Relaxed structures: MgHgS2

In MgHgS2, a fraction x of the S atoms was replaced by Se. Every composition used one cell of 8 atoms with 4 of these sites, and the atoms and the lattice relaxed.

MgHgS2 (P-4m2), relaxed in PBEsol+D3(BJ) (SIESTA):
{"group": "P-4m2", "cell": {"a": 4.124, "c": 5.572}, "sites": [["Hg", "1a", 0, 0, 0], ["Mg", "1c", 0.5, 0.5, 0.5], ["S", "2g", 0, 0.5, 0.7341]]}

Mg2Hg2SeS3 (Fmm2), relaxed in PBEsol+D3(BJ) (SIESTA):
{"group": "Fmm2", "cell": {"a": 8.339, "b": 8.363, "c": 11.255}, "sites": [["Hg", "8d", 0.2424, 0, 0.246], ["Mg", "8c", 0, 0.2412, 0.5038], ["S", "4a", 0, 0, 0.3824], ["S", "8b", 0.25, 0.25, 0.1172], ["Se", "4a", 0, 0, 0.8834]]}

Mg2Hg2Se3S (Fmm2), relaxed in PBEsol (VASP):
{"group": "Fmm2", "cell": {"a": 8.513, "b": 8.515, "c": 11.724}, "sites": [["Hg", "8d", 0.2444, 0, 0.2531], ["Mg", "8c", 0, 0.2403, 0.4962], ["S", "4a", 0, 0, 0.3811], ["Se", "4a", 0, 0, 0.8832], ["Se", "8b", 0.25, 0.25, 0.1185]]}

Mg2Hg2Se3S (Fmm2), relaxed in PBEsol+D3(BJ) (SIESTA):
{"group": "Fmm2", "cell": {"a": 8.542, "b": 8.547, "c": 11.543}, "sites": [["Hg", "8c", 0, 0.2426, 0.2463], ["Mg", "8d", 0.241, 0, 0.004], ["S", "4a", 0, 0, 0.1181], ["Se", "4a", 0, 0, 0.6169], ["Se", "8b", 0.25, 0.25, 0.3822]]}

MgHgSe2 (P-4m2), relaxed in PBEsol+D3(BJ) (SIESTA):
{"group": "P-4m2", "cell": {"a": 4.319, "c": 5.853}, "sites": [["Hg", "1a", 0, 0, 0], ["Mg", "1c", 0.5, 0.5, 0.5], ["Se", "2g", 0, 0.5, 0.7359]]}
